Relaxed structures from a DFT study of C on Mo's site in MoS2 (P63/mmc)

They can include metastable forms and reference structures, such as a clean host or a free molecule. Learned potentials proposed many of the starting structures, and made any amorphous part.

A periodic cell (CMo37S76, charge -1, atomic moments summing to 0.8 μB), relaxed in r2SCAN+rVV10:
114
Lattice="-11.1062 -8.2442 0 1.5866 -13.7404 0 -3.1732 -5.4962 12.4361" pbc="T T T"
S -9.503 -18.34 1.371
S -7.912 -15.573 1.534
S 0.011 -7.325 1.54
S -6.268 -18.334 1.559
S -4.733 -15.563 1.581
S -1.539 -15.527 1.621
S -9.515 -12.807 1.589
S -6.342 -12.821 1.572
S -3.163 -12.826 1.589
S -4.754 -10.073 1.592
S -1.623 -10.091 1.562
S -7.943 -10.03 1.615
S -6.317 -7.331 1.589
S -3.145 -7.32 1.578
S -4.723 -4.568 1.588
S -1.556 -4.556 1.597
S -11.089 -10.012 1.673
S -8.041 -20.918 1.762
S 0.148 -12.673 1.767
C -9.503 -19.912 2.304
Mo -7.883 -17.447 3.038
Mo -0.011 -9.201 3.042
Mo -4.736 -17.395 3.134
Mo -9.502 -14.681 3.11
Mo -6.346 -14.664 3.116
Mo -7.916 -11.906 3.135
Mo -4.762 -11.919 3.137
Mo -3.153 -9.152 3.136
Mo -4.722 -6.411 3.137
Mo -1.55 -6.413 3.126
Mo -3.151 -3.655 3.148
Mo -6.254 -20.116 3.174
Mo -3.166 -14.648 3.156
Mo -0.003 -14.636 3.245
Mo -11.085 -11.892 3.165
Mo -1.641 -11.872 3.178
Mo -6.321 -9.154 3.157
Mo -9.479 -9.141 3.241
S -9.497 -19.052 3.975
S -7.945 -15.652 4.644
S -11.055 -15.649 4.648
S -6.353 -18.299 4.69
S -3.153 -18.318 4.694
S -4.768 -15.568 4.689
S -1.607 -15.588 4.731
S -9.495 -12.851 4.683
S -6.349 -12.845 4.687
S -3.202 -12.823 4.721
S -7.88 -10.1 4.726
S -4.732 -10.083 4.695
S -1.539 -10.055 4.694
S -6.281 -7.324 4.719
S -3.131 -7.32 4.688
S -1.561 -4.59 4.7
S -7.798 -21.095 4.769
S -0.097 -12.851 4.775
S -11.085 -10.065 4.759
S -11.105 -22.901 7.777
S -6.344 -20.152 7.783
S -9.517 -20.149 7.779
S -11.102 -17.407 7.784
S -7.937 -17.409 7.783
S -4.761 -17.407 7.781
S -1.585 -17.407 7.78
S -12.691 -14.66 7.784
S -9.52 -14.66 7.783
S -6.349 -14.658 7.782
S -3.175 -14.656 7.78
S -11.103 -11.912 7.782
S -7.933 -11.91 7.785
S -4.763 -11.906 7.784
S -1.587 -11.905 7.779
S -9.515 -9.16 7.78
S -6.345 -9.16 7.786
S -3.174 -9.159 7.786
S -4.758 -6.414 7.785
Mo -9.517 -23.818 9.335
Mo -11.106 -21.067 9.331
Mo -7.931 -21.069 9.336
Mo -12.692 -18.32 9.34
Mo -9.519 -18.323 9.344
Mo -6.346 -18.322 9.34
Mo -3.173 -18.321 9.336
Mo -11.105 -15.574 9.341
Mo -7.934 -15.576 9.339
Mo -4.762 -15.574 9.336
Mo -1.586 -15.573 9.334
Mo -12.691 -12.827 9.336
Mo -9.519 -12.828 9.34
Mo -6.347 -12.826 9.34
Mo -3.173 -12.822 9.335
Mo -7.932 -10.077 9.34
Mo -4.76 -10.075 9.343
Mo -6.345 -7.327 9.342
Mo -3.172 -7.327 9.343
S -11.103 -22.899 10.885
S -7.932 -22.901 10.893
S -12.692 -20.154 10.891
S -9.519 -20.157 10.893
S -6.347 -20.153 10.897
S -11.107 -17.406 10.899
S -7.932 -17.406 10.897
S -4.758 -17.406 10.895
S -1.585 -17.407 10.887
S -12.691 -14.654 10.899
S -9.519 -14.659 10.898
S -6.347 -14.659 10.894
S -3.175 -14.656 10.886
S -11.106 -11.91 10.895
S -7.933 -11.91 10.896
S -4.76 -11.91 10.895
S -6.346 -9.159 10.899
S -3.172 -9.159 10.899
S -4.759 -6.408 10.899

A periodic cell (CMo37S76, charge +1, atomic moments summing to 0.9 μB), relaxed in r2SCAN+rVV10:
114
Lattice="-11.1062 -8.2442 0 1.5866 -13.7404 0 -3.1732 -5.4962 12.4361" pbc="T T T"
S -7.84 -21.056 1.444
S -0.094 -12.81 1.441
S -11.105 -10.046 1.42
S -6.375 -18.278 1.498
S -1.624 -15.566 1.455
S -4.785 -15.54 1.495
S -9.516 -12.835 1.506
S -6.369 -12.816 1.501
S -3.224 -12.794 1.465
S -7.902 -10.078 1.461
S -4.754 -10.052 1.489
S -1.559 -10.034 1.497
S 0.029 -7.381 1.548
S -6.298 -7.296 1.467
S -3.151 -7.293 1.5
S -4.756 -4.551 1.491
S -1.581 -4.57 1.489
S -7.964 -15.626 1.551
S -9.52 -19.098 2.289
Mo -0.023 -14.6 2.939
Mo -9.5 -9.107 2.942
Mo -6.285 -20.104 3.013
Mo -4.756 -17.369 3.047
Mo -3.183 -14.62 3.029
Mo -11.106 -11.866 3.022
Mo -4.78 -11.884 3.047
Mo -1.65 -11.86 3.012
Mo -6.344 -9.126 3.029
Mo -3.173 -9.127 3.049
Mo -4.742 -6.38 3.05
Mo -3.166 -3.632 3.04
Mo -7.91 -17.417 3.147
Mo -9.523 -14.663 3.084
Mo -6.36 -14.637 3.071
Mo -7.941 -11.883 3.052
Mo -0.024 -9.172 3.146
Mo -1.573 -6.389 3.067
C -9.521 -19.907 3.956
S -10.996 -20.905 4.479
S -8.043 -20.904 4.48
S -11.109 -9.982 4.503
S -6.293 -18.304 4.622
S -3.158 -18.278 4.599
S -4.747 -15.538 4.605
S -1.556 -15.497 4.562
S -9.537 -12.784 4.601
S -6.36 -12.79 4.612
S -3.182 -12.801 4.596
S -1.638 -10.062 4.624
S -7.968 -10.002 4.568
S -4.776 -10.042 4.596
S -6.341 -7.304 4.596
S -3.171 -7.295 4.613
S -1.574 -4.528 4.596
S -11.118 -15.547 4.657
S -7.924 -15.548 4.657
S -9.52 -18.304 4.844
S -11.104 -22.896 7.725
S -9.52 -20.152 7.74
S -6.349 -20.152 7.732
S -11.109 -17.402 7.74
S -7.931 -17.402 7.741
S -4.762 -17.405 7.731
S -1.586 -17.406 7.723
S -12.692 -14.656 7.731
S -9.519 -14.656 7.734
S -6.347 -14.656 7.731
S -3.175 -14.656 7.724
S -11.105 -11.904 7.726
S -7.933 -11.906 7.726
S -4.759 -11.909 7.726
S -1.586 -11.908 7.73
S -9.521 -9.156 7.728
S -6.347 -9.159 7.726
S -3.172 -9.16 7.731
S -4.759 -6.412 7.728
Mo -9.521 -23.814 9.283
Mo -11.109 -21.07 9.288
Mo -7.933 -21.069 9.29
Mo -12.695 -18.322 9.289
Mo -9.521 -18.319 9.292
Mo -6.345 -18.321 9.29
Mo -3.173 -18.319 9.283
Mo -11.107 -15.569 9.29
Mo -7.932 -15.569 9.291
Mo -4.759 -15.572 9.284
Mo -1.587 -15.572 9.274
Mo -12.692 -12.821 9.282
Mo -9.52 -12.821 9.284
Mo -6.346 -12.823 9.283
Mo -3.173 -12.826 9.282
Mo -7.933 -10.075 9.282
Mo -4.76 -10.077 9.282
Mo -6.346 -7.328 9.283
Mo -3.173 -7.326 9.286
S -11.112 -22.905 10.837
S -7.934 -22.903 10.839
S -12.696 -20.156 10.842
S -9.523 -20.155 10.844
S -6.344 -20.154 10.841
S -11.11 -17.403 10.844
S -7.933 -17.402 10.844
S -4.756 -17.403 10.841
S -1.586 -17.398 10.835
S -9.52 -14.651 10.841
S -6.342 -14.653 10.84
S -3.167 -14.659 10.835
S -12.693 -14.65 10.84
S -11.107 -11.906 10.837
S -7.931 -11.906 10.836
S -4.758 -11.909 10.837
S -6.346 -9.161 10.835
S -3.176 -9.16 10.838
S -4.762 -6.409 10.838

A periodic cell (CMo17S36, charge -2), relaxed in r2SCAN+rVV10:
54
Lattice="9.5196 0 0 4.7598 8.2442 0 0 0 12.4361" pbc="T T T"
S 7.868 0.787 1.377
S 4.746 0.902 1.519
S 6.41 3.658 1.537
S 11.099 6.375 1.549
S 3.175 3.628 1.592
S 9.546 3.727 1.559
S 4.845 6.369 1.557
S 7.929 6.469 1.57
S 1.225 1.167 2.007
Mo 6.38 1.787 3.018
Mo 12.723 7.275 3.013
Mo 4.799 4.522 3.11
Mo 7.967 4.591 3.089
Mo 11.133 4.599 3.139
Mo 9.546 7.334 3.109
Mo 3.246 1.807 3.178
Mo 6.395 7.295 3.2
C 9.87 0.846 3.534
S 8.27 1.045 4.312
S 6.425 3.604 4.619
S 4.877 0.901 4.688
S 3.202 3.665 4.681
S 9.557 3.724 4.678
S 4.755 6.337 4.672
S 8.003 6.38 4.678
S 11.172 6.462 4.65
S 1.645 0.894 4.763
S 3.178 1.841 7.796
S 6.351 1.838 7.8
S 9.515 1.847 7.799
S 4.762 4.59 7.793
S 7.936 4.587 7.792
S 11.102 4.592 7.791
S 6.344 7.334 7.795
S 9.525 7.339 7.797
S 12.692 7.343 7.797
Mo 1.589 0.93 9.345
Mo 3.176 3.679 9.349
Mo 4.761 6.424 9.349
Mo 7.938 6.423 9.349
Mo 4.768 0.929 9.356
Mo 7.939 0.93 9.36
Mo 6.353 3.677 9.351
Mo 9.524 3.682 9.354
Mo 11.114 6.424 9.354
S 3.17 1.841 10.905
S 6.35 1.84 10.917
S 9.524 1.844 10.91
S 4.759 4.588 10.907
S 7.935 4.591 10.911
S 11.107 4.587 10.912
S 6.346 7.339 10.902
S 9.52 7.334 10.908
S 12.696 7.336 10.914

A periodic cell (CMo17S36, charge -2), relaxed in r2SCAN+rVV10:
54
Lattice="9.5196 0 0 4.7598 8.2442 0 0 0 12.4361" pbc="T T T"
S 4.76 0.92 1.59
S 1.488 0.959 1.57
S 8.016 0.962 1.572
S 9.511 3.556 1.577
S 3.196 3.678 1.617
S 6.339 3.67 1.617
S 4.762 6.41 1.619
S 7.938 6.411 1.587
S 11.107 6.409 1.586
C 9.513 1.826 1.753
Mo 9.518 7.324 3.145
Mo 3.174 1.842 3.172
Mo 6.326 1.836 3.173
Mo 4.772 4.592 3.168
Mo 7.933 4.59 3.176
Mo 11.114 4.574 3.174
Mo 6.363 7.319 3.175
Mo 12.678 7.304 3.173
S 1.571 0.91 4.649
S 9.51 3.65 4.648
S 4.753 0.912 4.714
S 7.931 0.909 4.672
S 3.17 3.663 4.714
S 6.366 3.658 4.715
S 4.766 6.437 4.714
S 7.949 6.419 4.715
S 11.097 6.407 4.718
S 3.175 1.833 7.749
S 6.346 1.83 7.745
S 9.519 1.833 7.744
S 7.933 4.58 7.748
S 6.346 7.327 7.747
S 12.691 7.329 7.747
S 4.76 4.58 7.753
S 11.108 4.58 7.75
S 9.523 7.329 7.754
Mo 1.592 0.918 9.3
Mo 4.764 0.92 9.312
Mo 7.933 0.919 9.301
Mo 3.175 3.666 9.313
Mo 6.349 3.664 9.31
Mo 9.523 3.667 9.303
Mo 4.763 6.416 9.31
Mo 7.936 6.415 9.308
Mo 11.111 6.413 9.312
S 3.169 1.829 10.866
S 6.351 1.83 10.866
S 9.52 1.829 10.851
S 4.761 4.58 10.869
S 7.934 4.578 10.863
S 11.104 4.575 10.867
S 6.347 7.33 10.862
S 9.52 7.325 10.866
S 12.695 7.332 10.864

A periodic cell (CMo37S76, charge -1, atomic moments summing to 0.8 μB), relaxed in r2SCAN+rVV10:
114
Lattice="-11.1062 -8.2442 0 1.5866 -13.7404 0 -3.1732 -5.4962 12.4361" pbc="T T T"
S -0.121 -12.919 1.374
S -1.631 -15.578 1.514
S -4.782 -15.542 1.55
S -9.514 -12.761 1.543
S -6.354 -12.759 1.546
S -3.208 -12.792 1.503
S -11.084 -10.041 1.54
S -4.777 -10.024 1.548
S -1.553 -10.007 1.498
S -3.192 -7.285 1.538
S -0.002 -7.236 1.535
S -1.6 -4.528 1.541
S -6.388 -18.286 1.588
S -9.514 -18.186 1.552
S -7.929 -15.497 1.556
S -7.975 -9.985 1.569
S -6.422 -7.275 1.584
S -4.784 -4.553 1.561
S -8.39 -20.762 2.019
Mo -0.026 -14.665 3.013
Mo -1.562 -11.876 2.973
Mo -4.775 -17.365 3.119
Mo -7.94 -17.309 3.128
Mo -9.521 -14.578 3.101
Mo -6.344 -14.583 3.105
Mo -3.177 -14.619 3.076
Mo -11.111 -11.875 3.102
Mo -4.757 -11.861 3.093
Mo -7.936 -11.847 3.11
Mo -6.367 -9.114 3.121
Mo -3.161 -9.125 3.078
Mo 0.026 -9.073 3.074
Mo -4.776 -6.385 3.115
Mo -1.602 -6.354 3.09
Mo -3.189 -3.625 3.106
Mo -6.355 -20.075 3.195
Mo -9.528 -9.144 3.199
C -9.234 -21.09 3.555
S -10.824 -20.912 4.343
S -11.119 -15.501 4.643
S -1.587 -15.51 4.638
S -3.103 -12.769 4.603
S -1.542 -10.07 4.591
S -4.741 -10.034 4.647
S -3.168 -7.303 4.645
S -3.18 -18.289 4.667
S -9.523 -18.177 4.66
S -6.366 -18.23 4.697
S -7.931 -15.472 4.667
S -4.756 -15.517 4.653
S -9.521 -12.768 4.663
S -6.336 -12.764 4.66
S -11.174 -10.088 4.682
S -7.919 -10.059 4.702
S -6.339 -7.295 4.701
S -1.602 -4.544 4.655
S -7.943 -21.037 4.781
S -11.104 -22.898 7.773
S -6.346 -20.153 7.772
S -9.521 -20.15 7.777
S -11.102 -17.404 7.766
S -7.933 -17.402 7.768
S -4.757 -17.404 7.77
S -1.587 -17.403 7.77
S -12.692 -14.657 7.768
S -9.519 -14.655 7.77
S -6.344 -14.655 7.769
S -3.168 -14.656 7.768
S -11.106 -11.908 7.774
S -7.933 -11.909 7.773
S -4.756 -11.91 7.768
S -1.578 -11.911 7.769
S -9.52 -9.163 7.777
S -6.345 -9.163 7.771
S -3.168 -9.163 7.767
S -4.758 -6.412 7.77
Mo -9.521 -23.818 9.331
Mo -11.104 -21.07 9.333
Mo -7.933 -21.07 9.329
Mo -12.689 -18.322 9.324
Mo -9.518 -18.318 9.326
Mo -6.346 -18.319 9.325
Mo -3.172 -18.322 9.329
Mo -11.106 -15.573 9.325
Mo -7.931 -15.572 9.325
Mo -4.757 -15.572 9.323
Mo -1.585 -15.572 9.328
Mo -12.694 -12.825 9.323
Mo -9.52 -12.825 9.33
Mo -6.345 -12.825 9.326
Mo -3.17 -12.825 9.324
Mo -7.932 -10.079 9.33
Mo -4.757 -10.079 9.323
Mo -6.344 -7.331 9.325
Mo -3.172 -7.331 9.323
S -11.105 -22.902 10.888
S -7.932 -22.901 10.887
S -12.691 -20.152 10.883
S -6.343 -20.151 10.881
S -9.516 -20.15 10.886
S -11.105 -17.403 10.882
S -7.931 -17.402 10.881
S -4.759 -17.402 10.881
S -1.585 -17.404 10.884
S -12.693 -14.654 10.881
S -9.519 -14.657 10.882
S -6.344 -14.657 10.881
S -3.17 -14.655 10.883
S -11.111 -11.911 10.887
S -7.932 -11.91 10.885
S -4.757 -11.909 10.88
S -6.343 -9.162 10.882
S -3.171 -9.162 10.879
S -4.756 -6.417 10.88

A periodic cell (CMo17S36, atomic moments summing to 1.7 μB), relaxed in r2SCAN+rVV10:
54
Lattice="9.5196 0 0 4.7598 8.2442 0 0 0 12.4361" pbc="T T T"
S 1.609 0.87 1.357
S 4.826 0.908 1.549
S 7.98 6.332 1.549
S 6.391 3.641 1.629
S 3.197 3.688 1.573
S 4.748 6.363 1.578
S 11.111 6.413 1.572
S 8.148 0.941 1.738
S 9.586 3.446 1.724
C 9.755 1.673 2.281
Mo 3.175 1.833 3.033
Mo 6.352 7.288 3.033
Mo 4.773 4.551 3.147
Mo 9.513 7.322 3.12
Mo 6.342 1.808 3.183
Mo 7.951 4.566 3.188
Mo 11.132 4.603 3.164
Mo 12.684 7.261 3.18
S 0.978 1.266 3.947
S 7.87 0.842 4.729
S 4.685 0.911 4.659
S 3.158 3.606 4.674
S 6.369 3.653 4.715
S 9.536 3.75 4.73
S 4.815 6.417 4.682
S 11.078 6.416 4.719
S 7.9 6.478 4.668
S 6.344 1.832 7.745
S 9.523 1.83 7.747
S 4.757 4.582 7.749
S 7.933 4.582 7.744
S 11.105 4.581 7.745
S 9.516 7.332 7.747
S 12.692 7.33 7.744
S 3.169 1.832 7.752
S 6.344 7.333 7.752
Mo 1.59 0.922 9.308
Mo 4.764 0.922 9.301
Mo 7.936 0.921 9.296
Mo 3.175 3.671 9.301
Mo 6.351 3.669 9.298
Mo 9.524 3.67 9.296
Mo 4.762 6.418 9.301
Mo 7.937 6.417 9.3
Mo 11.11 6.418 9.296
S 3.176 1.836 10.855
S 6.348 1.834 10.852
S 9.514 1.835 10.851
S 4.759 4.581 10.853
S 7.932 4.578 10.851
S 11.102 4.583 10.852
S 6.346 7.324 10.853
S 9.52 7.328 10.853
S 12.689 7.331 10.852

A periodic cell (CMo37S76), relaxed in r2SCAN+rVV10:
114
Lattice="-11.1062 -8.2442 0 1.5866 -13.7404 0 -3.1732 -5.4962 12.4361" pbc="T T T"
S -7.95 -21.079 1.367
S -6.313 -18.281 1.563
S -7.92 -15.571 1.589
S -4.738 -15.58 1.606
S -1.59 -15.604 1.591
S -9.505 -12.853 1.596
S -6.328 -12.828 1.59
S -3.112 -12.84 1.63
S -11.135 -10.153 1.565
S -7.94 -10.088 1.557
S -4.735 -10.086 1.603
S -3.154 -7.373 1.608
S 0.034 -7.391 1.632
S -6.345 -7.334 1.559
S -4.745 -4.611 1.592
S -1.577 -4.624 1.605
S -9.445 -18.497 1.714
S 0.185 -12.822 1.719
S -1.514 -10.134 1.696
C -9.344 -20.273 2.248
Mo -6.381 -20.103 3.058
Mo -7.924 -11.903 3.133
Mo -9.592 -9.175 3.058
Mo -6.366 -9.16 3.128
Mo -4.764 -6.445 3.139
Mo -7.854 -17.377 3.166
Mo -4.744 -17.426 3.151
Mo 0.01 -14.761 3.167
Mo -9.497 -14.67 3.166
Mo -6.336 -14.651 3.151
Mo -3.158 -14.681 3.169
Mo -11.093 -11.94 3.152
Mo -4.749 -11.919 3.151
Mo -3.149 -9.19 3.18
Mo -1.576 -6.444 3.162
Mo -3.173 -3.699 3.154
Mo -1.565 -11.97 3.254
Mo 0.054 -9.169 3.253
S -8.637 -20.671 3.916
S -6.342 -18.361 4.703
S -3.169 -18.364 4.703
S -9.468 -18.259 4.739
S -11.087 -15.55 4.74
S -7.897 -15.557 4.73
S -4.757 -15.593 4.707
S -1.589 -15.632 4.732
S -3.201 -12.859 4.737
S -0.043 -12.917 4.741
S -9.491 -12.825 4.704
S -6.345 -12.812 4.702
S -11.08 -10.086 4.706
S -4.78 -10.081 4.699
S -7.991 -10.022 4.653
S -3.18 -7.35 4.714
S -6.435 -7.325 4.654
S -1.577 -4.606 4.709
S -1.563 -10.102 4.775
S -11.105 -22.897 7.78
S -9.515 -20.153 7.784
S -6.351 -20.152 7.785
S -11.101 -17.404 7.781
S -7.932 -17.403 7.784
S -4.761 -17.403 7.782
S -1.586 -17.405 7.779
S -12.693 -14.657 7.781
S -9.517 -14.655 7.783
S -6.344 -14.654 7.786
S -3.174 -14.653 7.782
S -11.105 -11.906 7.779
S -7.931 -11.906 7.783
S -4.76 -11.907 7.784
S -1.585 -11.91 7.782
S -9.519 -9.152 7.782
S -6.349 -9.158 7.78
S -3.174 -9.161 7.783
S -4.763 -6.414 7.78
Mo -9.52 -23.814 9.335
Mo -11.106 -21.068 9.338
Mo -7.934 -21.067 9.345
Mo -12.692 -18.321 9.335
Mo -9.518 -18.32 9.339
Mo -6.346 -18.32 9.339
Mo -3.174 -18.321 9.334
Mo -11.105 -15.573 9.336
Mo -7.931 -15.572 9.34
Mo -4.758 -15.572 9.339
Mo -1.586 -15.57 9.333
Mo -12.693 -12.824 9.334
Mo -9.518 -12.823 9.336
Mo -6.345 -12.823 9.341
Mo -3.173 -12.824 9.339
Mo -7.933 -10.074 9.338
Mo -4.761 -10.076 9.338
Mo -6.348 -7.328 9.338
Mo -3.176 -7.329 9.336
S -11.107 -22.9 10.893
S -7.933 -22.901 10.895
S -12.693 -20.151 10.894
S -9.521 -20.15 10.898
S -6.345 -20.15 10.898
S -11.106 -17.403 10.893
S -7.931 -17.403 10.897
S -4.757 -17.404 10.895
S -1.588 -17.402 10.884
S -12.693 -14.659 10.887
S -9.519 -14.655 10.893
S -6.343 -14.656 10.897
S -3.17 -14.656 10.895
S -11.104 -11.905 10.887
S -7.933 -11.907 10.894
S -4.759 -11.907 10.897
S -6.347 -9.159 10.894
S -3.173 -9.161 10.892
S -4.761 -6.41 10.893

A periodic cell (CMo17S36, charge -1, atomic moments summing to 0.8 μB), relaxed in r2SCAN+rVV10:
54
Lattice="9.5196 0 0 4.7598 8.2442 0 0 0 12.4361" pbc="T T T"
S 1.573 0.898 1.396
S 4.803 0.9 1.587
S 3.199 3.685 1.595
S 4.739 6.337 1.591
S 7.96 6.342 1.591
S 11.101 6.4 1.602
S 6.412 3.62 1.68
S 8.129 0.936 1.776
S 9.58 3.451 1.77
C 9.731 1.694 2.326
Mo 3.146 1.844 3.071
Mo 6.299 7.298 3.056
Mo 6.321 1.778 3.231
Mo 4.772 4.528 3.175
Mo 7.959 4.584 3.239
Mo 11.144 4.591 3.19
Mo 12.694 7.235 3.19
Mo 9.5 7.314 3.158
S 0.963 1.255 3.996
S 4.651 0.902 4.702
S 3.16 3.612 4.714
S 4.796 6.406 4.712
S 11.088 6.405 4.742
S 7.871 6.498 4.694
S 7.835 0.833 4.772
S 6.37 3.641 4.755
S 9.521 3.769 4.782
S 3.163 1.83 7.779
S 6.34 1.83 7.771
S 9.519 1.83 7.773
S 4.754 4.58 7.779
S 7.929 4.582 7.775
S 11.104 4.58 7.776
S 6.34 7.333 7.78
S 9.514 7.33 7.776
S 12.69 7.327 7.774
Mo 1.584 0.922 9.34
Mo 4.76 0.921 9.331
Mo 7.931 0.92 9.325
Mo 3.172 3.669 9.334
Mo 6.347 3.667 9.332
Mo 9.519 3.67 9.326
Mo 4.758 6.417 9.334
Mo 7.933 6.416 9.332
Mo 11.106 6.417 9.331
S 3.173 1.834 10.887
S 6.344 1.83 10.887
S 9.508 1.835 10.881
S 4.757 4.578 10.889
S 7.93 4.576 10.886
S 11.098 4.58 10.888
S 6.342 7.322 10.886
S 9.516 7.327 10.887
S 12.686 7.331 10.887

A periodic cell (CMo17S36, charge +1, net moment 1 μB), relaxed in HSE06:
54
Lattice="9.5196 0 0 4.7598 8.2442 0 0 0 12.4361" pbc="T T T"
S 4.775 6.454 1.449
S 1.671 0.892 1.472
S 4.761 0.901 1.467
S 7.861 0.9 1.478
S 3.127 3.682 1.506
S 6.386 3.701 1.507
S 7.987 6.349 1.516
S 11.065 6.332 1.53
S 9.532 2.893 2.296
Mo 3.223 1.851 3.005
Mo 6.289 1.861 3.001
Mo 4.751 4.621 3.005
Mo 9.523 7.327 3.044
Mo 6.372 7.368 2.961
Mo 12.661 7.357 2.958
Mo 7.916 4.591 3.131
Mo 11.122 4.566 3.131
C 9.514 2.084 3.942
S 1.463 1.08 4.472
S 8.053 1.083 4.464
S 4.77 6.497 4.487
S 4.765 0.918 4.585
S 3.224 3.689 4.574
S 6.298 3.691 4.568
S 7.896 6.493 4.594
S 11.144 6.476 4.585
S 9.504 3.7 4.813
S 3.175 1.825 7.802
S 6.346 1.825 7.802
S 9.52 1.824 7.803
S 4.761 4.578 7.803
S 7.928 4.58 7.801
S 11.112 4.578 7.8
S 6.345 7.324 7.804
S 9.52 7.325 7.803
S 12.696 7.325 7.803
Mo 1.592 0.917 9.337
Mo 4.765 0.915 9.339
Mo 7.937 0.917 9.337
Mo 3.178 3.662 9.335
Mo 6.352 3.663 9.335
Mo 9.524 3.664 9.327
Mo 4.765 6.414 9.34
Mo 7.938 6.412 9.337
Mo 11.112 6.412 9.335
S 3.172 1.827 10.869
S 6.349 1.828 10.869
S 9.519 1.835 10.867
S 4.76 4.574 10.866
S 7.937 4.572 10.864
S 11.104 4.573 10.864
S 6.35 7.327 10.869
S 9.522 7.319 10.867
S 12.689 7.327 10.868

A periodic cell (CMo17S36), relaxed in HSE06:
54
Lattice="9.5196 0 0 4.7598 8.2442 0 0 0 12.4361" pbc="T T T"
S 1.566 0.89 1.373
S 4.806 0.903 1.596
S 3.23 3.695 1.579
S 4.763 6.317 1.578
S 7.957 6.351 1.595
S 11.107 6.411 1.583
S 8.133 0.919 1.716
S 9.597 3.478 1.702
S 6.448 3.603 1.695
C 9.704 1.71 2.244
Mo 3.139 1.871 3.041
Mo 6.278 7.308 3.041
Mo 11.172 4.596 3.142
Mo 12.721 7.227 3.143
Mo 9.51 7.32 3.134
Mo 6.342 1.752 3.218
Mo 4.805 4.529 3.156
Mo 7.991 4.585 3.215
S 0.902 1.322 3.893
S 4.642 0.912 4.641
S 7.878 6.494 4.646
S 7.884 0.84 4.678
S 3.169 3.623 4.665
S 6.402 3.639 4.72
S 9.551 3.744 4.687
S 4.803 6.4 4.671
S 11.109 6.405 4.688
S 3.169 1.833 7.772
S 6.346 1.828 7.766
S 9.526 1.83 7.769
S 4.759 4.582 7.771
S 7.937 4.583 7.766
S 11.107 4.582 7.768
S 6.346 7.335 7.772
S 9.518 7.334 7.768
S 12.695 7.331 7.767
Mo 1.591 0.921 9.311
Mo 4.764 0.922 9.303
Mo 7.937 0.92 9.3
Mo 3.177 3.67 9.304
Mo 6.353 3.667 9.299
Mo 9.525 3.67 9.3
Mo 4.764 6.417 9.304
Mo 7.938 6.417 9.302
Mo 11.11 6.419 9.301
S 3.179 1.837 10.839
S 6.349 1.834 10.837
S 9.516 1.836 10.835
S 4.764 4.579 10.836
S 7.934 4.58 10.835
S 11.105 4.584 10.837
S 6.349 7.324 10.838
S 9.521 7.33 10.837
S 12.692 7.331 10.837

A periodic cell (CMo17S36, charge -1, net moment 1 μB), relaxed in HSE06:
54
Lattice="9.5196 0 0 4.7598 8.2442 0 0 0 12.4361" pbc="T T T"
S 9.524 3.659 1.422
S 4.787 0.916 1.625
S 3.245 3.675 1.616
S 6.309 3.682 1.615
S 7.923 6.465 1.615
S 11.15 6.46 1.61
S 4.787 6.492 1.704
S 1.464 1.074 1.789
S 8.09 1.081 1.801
C 9.535 2.086 2.342
Mo 7.924 4.55 3.064
Mo 11.141 4.549 3.066
Mo 3.242 1.863 3.19
Mo 6.308 1.878 3.195
Mo 4.771 4.617 3.178
Mo 6.403 7.343 3.237
Mo 9.538 7.314 3.159
Mo 12.67 7.333 3.234
S 9.547 2.956 3.99
S 4.781 0.903 4.722
S 3.157 3.681 4.692
S 6.395 3.7 4.697
S 8.013 6.319 4.678
S 11.074 6.321 4.68
S 4.788 6.446 4.737
S 1.715 0.862 4.755
S 7.844 0.866 4.756
S 3.175 1.83 7.792
S 6.347 1.83 7.791
S 9.52 1.832 7.79
S 4.76 4.576 7.796
S 7.936 4.573 7.798
S 11.103 4.573 7.796
S 6.349 7.323 7.791
S 9.52 7.324 7.793
S 12.691 7.325 7.79
Mo 1.591 0.915 9.324
Mo 4.764 0.916 9.328
Mo 7.936 0.915 9.324
Mo 3.177 3.662 9.331
Mo 6.349 3.663 9.331
Mo 9.523 3.662 9.336
Mo 4.763 6.413 9.329
Mo 7.937 6.412 9.329
Mo 11.111 6.412 9.328
S 3.173 1.825 10.865
S 6.348 1.825 10.865
S 9.52 1.821 10.86
S 4.76 4.579 10.865
S 7.93 4.578 10.865
S 11.111 4.578 10.864
S 6.346 7.327 10.863
S 9.521 7.325 10.864
S 12.694 7.327 10.863

A periodic cell (CMo17S36, charge -2), relaxed in HSE06:
54
Lattice="9.5196 0 0 4.7598 8.2442 0 0 0 12.4361" pbc="T T T"
S 9.529 3.669 1.434
S 4.787 0.921 1.632
S 3.23 3.658 1.622
S 6.325 3.664 1.622
S 7.92 6.473 1.612
S 11.155 6.464 1.596
S 4.786 6.456 1.665
S 1.435 1.069 1.834
S 8.116 1.077 1.846
C 9.535 2.12 2.389
Mo 7.937 4.576 3.062
Mo 11.131 4.573 3.066
Mo 3.234 1.849 3.202
Mo 6.314 1.864 3.211
Mo 4.774 4.602 3.165
Mo 6.375 7.326 3.223
Mo 9.54 7.318 3.154
Mo 12.699 7.313 3.215
S 9.541 3.023 4.028
S 4.78 0.893 4.723
S 3.156 3.683 4.684
S 6.399 3.702 4.69
S 8.007 6.334 4.676
S 11.086 6.344 4.685
S 4.783 6.428 4.718
S 1.724 0.856 4.785
S 7.827 0.854 4.792
S 3.174 1.829 7.782
S 6.348 1.83 7.782
S 9.52 1.831 7.781
S 4.76 4.575 7.789
S 7.936 4.573 7.791
S 11.104 4.573 7.789
S 6.349 7.322 7.784
S 9.52 7.323 7.785
S 12.693 7.325 7.782
Mo 1.592 0.914 9.316
Mo 4.764 0.915 9.321
Mo 7.936 0.914 9.316
Mo 3.177 3.661 9.325
Mo 6.349 3.661 9.326
Mo 9.523 3.661 9.33
Mo 4.763 6.412 9.326
Mo 7.936 6.412 9.325
Mo 11.111 6.412 9.322
S 3.172 1.823 10.86
S 6.348 1.823 10.86
S 9.521 1.82 10.855
S 4.76 4.577 10.862
S 7.931 4.577 10.86
S 11.111 4.578 10.859
S 6.346 7.328 10.859
S 9.522 7.326 10.859
S 12.693 7.329 10.859
